Relaxed structures: Ba7Al4Ge9

One point defect at a time was put into Ba7Al4Ge9: Ge vacancy (site 2 of 5); Ge vacancy (site 3 of 5); Ba vacancy (13-fold site). The perfect cell has 40 atoms. Its lattice was held, and the atoms relaxed.

A neutral Ge vacancy (site 2 of 5) in Ba7Al4Ge9 (Fmm2), 40-atom cell, relaxed in r2SCAN:
39
Lattice="0 0 8.699 -10.3957 0 0 5.1979 -12.887 0" pbc="T T T"
Ba 0 -0.243 0.046
Ge 0 -12.871 0.955
Al -5.198 -7.871 1.306
Al 0 -5.148 1.435
Ba -2.253 -10.263 1.499
Ba 2.253 -10.263 1.499
Ge -5.198 -5.294 1.509
Ba -7.486 -2.634 1.455
Ba -2.91 -2.634 1.455
Ge 0 -7.639 1.566
Al -5.198 -11.266 3.274
Al 0 -1.56 3.292
Ge -3.238 -12.849 3.442
Ge 3.238 -12.849 3.442
Ge -5.198 -8.784 3.577
Ba -7.761 -6.435 3.613
Ba -2.635 -6.435 3.613
Ge 0 -4.009 3.618
Ge -5.198 -3.698 3.742
Ge 0 -9.141 3.782
Ba -5.198 -0.008 4.358
Ge -5.198 -12.851 5.343
Al -5.198 -5.194 5.724
Ba -2.892 -10.216 5.786
Ba 2.892 -10.216 5.786
Al 0 -7.708 5.788
Ba -8.048 -2.645 5.789
Ba -2.348 -2.645 5.789
Ge -5.198 -7.695 5.897
Ge 0 -5.229 5.908
Al 0 -11.311 7.573
Al -5.198 -1.544 7.586
Ge -1.998 -12.853 7.801
Ge 1.998 -12.853 7.801
Ge -5.198 -4.016 7.914
Ge 0 -8.86 7.961
Ba -7.784 -6.42 7.994
Ba -2.612 -6.42 7.994
Ge 0 -3.745 8.096

A neutral Ge vacancy (site 2 of 5) in Ba7Al4Ge9 (Fmm2), 40-atom cell, relaxed in PBEsol:
39
Lattice="0 0 8.5724 -10.22 0 0 5.11 -12.7676 0" pbc="T T T"
Ba 0 -0.245 0.063
Ge 0 -12.746 0.984
Al -5.11 -7.767 1.245
Al 0 -5.106 1.408
Ba -7.376 -2.6 1.423
Ba -2.844 -2.6 1.423
Ba -2.243 -10.174 1.454
Ba 2.243 -10.174 1.454
Ge -5.11 -5.218 1.513
Ge 0 -7.589 1.562
Al -5.11 -11.175 3.204
Al 0 -1.55 3.243
Ge -3.136 -12.738 3.382
Ge 3.136 -12.738 3.382
Ge -5.11 -8.704 3.516
Ba -7.635 -6.383 3.565
Ba -2.585 -6.383 3.565
Ge 0 -3.987 3.587
Ge 0 -9.115 3.71
Ge -5.11 -3.633 3.681
Ba -5.11 -0.001 4.313
Ge -5.11 -12.735 5.307
Al -5.11 -5.153 5.646
Ba -2.839 -10.133 5.688
Ba 2.839 -10.133 5.688
Al 0 -7.643 5.692
Ba -7.899 -2.613 5.693
Ba -2.321 -2.613 5.693
Ge -5.11 -7.649 5.848
Ge 0 -5.17 5.835
Al 0 -11.201 7.455
Al -5.11 -1.529 7.475
Ge -2.004 -12.733 7.676
Ge 2.004 -12.733 7.676
Ge -5.11 -3.984 7.825
Ge 0 -8.765 7.868
Ba -7.667 -6.346 7.874
Ba -2.553 -6.346 7.874
Ge 0 -3.667 7.967

A neutral Ge vacancy (site 3 of 5) in Ba7Al4Ge9 (Fmm2), 40-atom cell, relaxed in r2SCAN:
39
Lattice="0 0 8.699 -10.3957 0 0 5.1979 -12.887 0" pbc="T T T"
Ge 0 -12.841 0.918
Ba -2.27 -10.267 1.398
Ba 2.27 -10.267 1.398
Al 0 -5.156 1.442
Ba -7.479 -2.666 1.459
Ba -2.917 -2.666 1.459
Al -5.198 -7.99 1.622
Ge 0 -7.644 1.584
Ge -5.198 -5.377 1.636
Al -5.198 -11.229 3.071
Al 0 -1.547 3.226
Ge -3.232 -12.885 3.366
Ge 3.232 -12.885 3.366
Ge 0 -4.01 3.626
Ba -7.778 -6.45 3.686
Ba -2.617 -6.45 3.686
Ge 0 -9.138 3.778
Ge -5.198 -3.82 3.775
Ba 0 -12.873 4.322
Ge -5.198 -12.757 5.21
Ba -2.928 -10.219 5.743
Ba 2.928 -10.219 5.743
Al 0 -7.704 5.798
Al -5.198 -5.2 5.848
Ba -8.064 -2.648 5.796
Ba -2.332 -2.648 5.796
Ge -5.198 -7.697 5.933
Ge 0 -5.223 5.946
Al 0 -11.284 7.53
Al -5.198 -1.536 7.596
Ge -1.972 -12.85 7.737
Ge 1.972 -12.85 7.737
Ge 0 -8.844 7.96
Ge -5.198 -3.96 7.962
Ge -5.198 -9.098 8.113
Ba -7.72 -6.471 8.075
Ba -2.675 -6.471 8.075
Ge 0 -3.729 8.12
Ba -5.198 -12.861 8.637

A neutral Ge vacancy (site 3 of 5) in Ba7Al4Ge9 (Fmm2), 40-atom cell, relaxed in PBEsol:
39
Lattice="0 0 8.5724 -10.22 0 0 5.11 -12.7676 0" pbc="T T T"
Ge 0 -12.738 0.935
Ba -2.221 -10.184 1.356
Ba 2.221 -10.184 1.356
Al 0 -5.106 1.409
Ba -7.369 -2.631 1.432
Ba -2.851 -2.631 1.432
Ge 0 -7.587 1.576
Ge -5.11 -5.337 1.635
Al -5.11 -8.004 1.672
Al -5.11 -11.023 3.014
Al 0 -1.513 3.152
Ge -3.152 -12.714 3.289
Ge 3.152 -12.714 3.289
Ba -7.659 -6.384 3.637
Ba -2.561 -6.384 3.637
Ge 0 -3.964 3.589
Ge 0 -9.099 3.712
Ge -5.11 -3.735 3.718
Ba -5.11 -0.004 4.275
Ge -5.11 -12.611 5.157
Ba -2.846 -10.13 5.65
Ba 2.846 -10.13 5.65
Al 0 -7.626 5.701
Ba -7.925 -2.6 5.698
Ba -2.295 -2.6 5.698
Ge -5.11 -7.666 5.825
Al -5.11 -5.165 5.757
Ge 0 -5.152 5.874
Al 0 -11.189 7.398
Al -5.11 -1.555 7.469
Ge -1.977 -12.746 7.617
Ge 1.977 -12.746 7.617
Ge 0 -8.756 7.86
Ge -5.11 -3.977 7.902
Ge -5.11 -9.066 7.997
Ba -7.587 -6.429 7.964
Ba -2.633 -6.429 7.964
Ge 0 -3.644 7.987
Ba -5.11 -12.725 8.533

A neutral Ba vacancy (13-fold site) in Ba7Al4Ge9 (Fmm2), 40-atom cell, relaxed in r2SCAN:
{"group": "Cmm2", "cell": {"a": 10.396, "b": 25.774, "c": 8.699}, "sites": [["Al", "4e", 0, 0.0598, 0.3767], ["Al", "4e", 0, 0.1977, 0.157], ["Al", "4e", 0, 0.2967, 0.6616], ["Al", "4e", 0, 0.4423, 0.8896], ["Ba", "2a", 0, 0, 0.9997], ["Ba", "4c", 0.25, 0.25, 0.4158], ["Ba", "4c", 0.25, 0.25, 0.9167], ["Ba", "8f", 0.2178, 0.3977, 0.1709], ["Ba", "8f", 0.235, 0.0989, 0.6583], ["Ge", "2a", 0, 0, 0.6103], ["Ge", "2b", 0, 0.5, 0.1355], ["Ge", "4d", 0.1903, 0.5, 0.9112], ["Ge", "4d", 0.1908, 0, 0.3922], ["Ge", "4e", 0, 0.1415, 0.9252], ["Ge", "4e", 0, 0.1553, 0.4124], ["Ge", "4e", 0, 0.2, 0.6795], ["Ge", "4e", 0, 0.2943, 0.1718], ["Ge", "4e", 0, 0.3449, 0.9079], ["Ge", "4e", 0, 0.349, 0.4245]]}

A neutral Ba vacancy (13-fold site) in Ba7Al4Ge9 (Fmm2), 40-atom cell, relaxed in PBEsol:
{"group": "Cmm2", "cell": {"a": 10.22, "b": 25.535, "c": 8.572}, "sites": [["Al", "4e", 0, 0.0596, 0.3761], ["Al", "4e", 0, 0.1977, 0.1553], ["Al", "4e", 0, 0.2966, 0.6601], ["Al", "4e", 0, 0.4424, 0.8923], ["Ba", "2a", 0, 0, 0.0033], ["Ba", "4c", 0.25, 0.25, 0.4152], ["Ba", "4c", 0.25, 0.25, 0.9156], ["Ba", "8f", 0.2205, 0.3973, 0.1685], ["Ba", "8f", 0.2359, 0.0985, 0.6573], ["Ge", "2a", 0, 0, 0.6158], ["Ge", "2b", 0, 0.5, 0.1455], ["Ge", "4d", 0.1951, 0.5, 0.9134], ["Ge", "4d", 0.1967, 0, 0.3905], ["Ge", "4e", 0, 0.1394, 0.9232], ["Ge", "4e", 0, 0.1555, 0.4139], ["Ge", "4e", 0, 0.1994, 0.6806], ["Ge", "4e", 0, 0.2949, 0.1716], ["Ge", "4e", 0, 0.3447, 0.9094], ["Ge", "4e", 0, 0.3507, 0.422]]}

A neutral Ba vacancy (13-fold site) in Ba7Al4Ge9 (Fmm2), 40-atom cell, relaxed in r2SCAN+SOC:
{"group": "Cmm2", "cell": {"a": 10.393, "b": 25.775, "c": 8.699}, "sites": [["Al", "4e", 0, 0.0598, 0.3767], ["Al", "4e", 0, 0.1977, 0.157], ["Al", "4e", 0, 0.2967, 0.6617], ["Al", "4e", 0, 0.4423, 0.8896], ["Ba", "2a", 0, 0, 0.9998], ["Ba", "4c", 0.25, 0.25, 0.4158], ["Ba", "4c", 0.25, 0.25, 0.9167], ["Ba", "8f", 0.2178, 0.3977, 0.1709], ["Ba", "8f", 0.235, 0.0989, 0.6583], ["Ge", "2a", 0, 0, 0.6103], ["Ge", "2b", 0, 0.5, 0.1354], ["Ge", "4d", 0.1903, 0.5, 0.911], ["Ge", "4d", 0.1907, 0, 0.3923], ["Ge", "4e", 0, 0.1415, 0.9252], ["Ge", "4e", 0, 0.1553, 0.4124], ["Ge", "4e", 0, 0.2, 0.6794], ["Ge", "4e", 0, 0.2943, 0.1718], ["Ge", "4e", 0, 0.3449, 0.9079], ["Ge", "4e", 0, 0.349, 0.4245]]}
